Monoclinic Tl3OCl from first principles

This crystal was built from Tl3SCl (C2/m) by replacing S by O.

How was it computed?
Structure relaxed by r2SCAN+rVV10 in a DFT program. Also run on that structure: the hybrid HSE06 and the hybrid HISS+SOC. Relaxed separately: rVV10.

Computing times, on virtual CPUs of a shared AMD EPYC server
Method | k-points | One run
r2SCAN+rVV10 | 6×6×2 | 52 s on 1 CPU
rVV10 | 6×6×2 | 29 s on 1 CPU
r2SCAN | 6×6×2 | 36 s on 1 CPU
HSE06 | 4×4×1 | 44 s on 1 CPU
HISS+SOC | 4×4×1 | 2.8 min on 2 CPUs
One run is the wall time to compute the 10-atom cell from scratch, at fixed geometry with those k-points, plus any analysis of its bands, orbitals and charges, which differs between methods.

HISS is a doubly range-separated hybrid on PBE, with exact exchange only at middle range.

Where are the atoms?
The crystal is monoclinic, C2/m (No. 12), with a = 12.308 Å, b = 3.634 Å, c = 11.180 Å, β = 94.4°. Its sites are O 4i (0.7300, 0, 0.1203); Cl 4i (0.3721, 0, 0.5762); Tl 4i (0.1028, 0, 0.1879), 4i (0.1330, 0, 0.6372), 4i (0.3580, 0, 0.0804).

What is known of its stability?
At 0 K, r2SCAN+rVV10 finds no imaginary vibration at the zone centre.

What does the calculation predict?
Property | Method and value
Band gap (eV) | r2SCAN+rVV10 gives 0.42, HSE06 gives 0.75, rVV10 gives 0.19, HISS+SOC gives 0.81
Formation energy (eV/atom) | r2SCAN+rVV10 gives −0.821, rVV10 gives −0.804
Volume per atom (Å³) | r2SCAN+rVV10 gives 24.93, rVV10 gives 26.09
Bulk modulus (GPa) | rVV10 gives 27
Harmonic-mean electron mass (m_e) | r2SCAN+rVV10 gives 0.349
Harmonic-mean hole mass (m_e) | r2SCAN+rVV10 gives 0.29
Shear modulus (GPa) | rVV10 gives 8
Debye temperature from elasticity (K) | rVV10 gives 113
Highest TO phonon at Γ (cm⁻¹) | r2SCAN+rVV10 gives 286, rVV10 gives 256

In r2SCAN+rVV10 the gap is indirect; the valence edge is mainly O p and Tl s.